Relaxed structures: Sr6CN2Te

In Sr6CN2Te, every Te atom was replaced by S or Se. Each began in the structure of Sr6CN2Te, and the atoms and the lattice relaxed within its symmetry.

Sr6CN2Se (P4/mmm), held on the lattice of Sr6CN2Te, relaxed in PBEsol (GPAW):
{"group": "P4/mmm", "cell": {"a": 5.01, "c": 10.088}, "sites": [["C", "1a", 0, 0, 0], ["N", "2h", 0.5, 0.5, 0.2523], ["Se", "1b", 0, 0, 0.5], ["Sr", "1c", 0.5, 0.5, 0], ["Sr", "1d", 0.5, 0.5, 0.5], ["Sr", "4i", 0, 0.5, 0.2223]]}
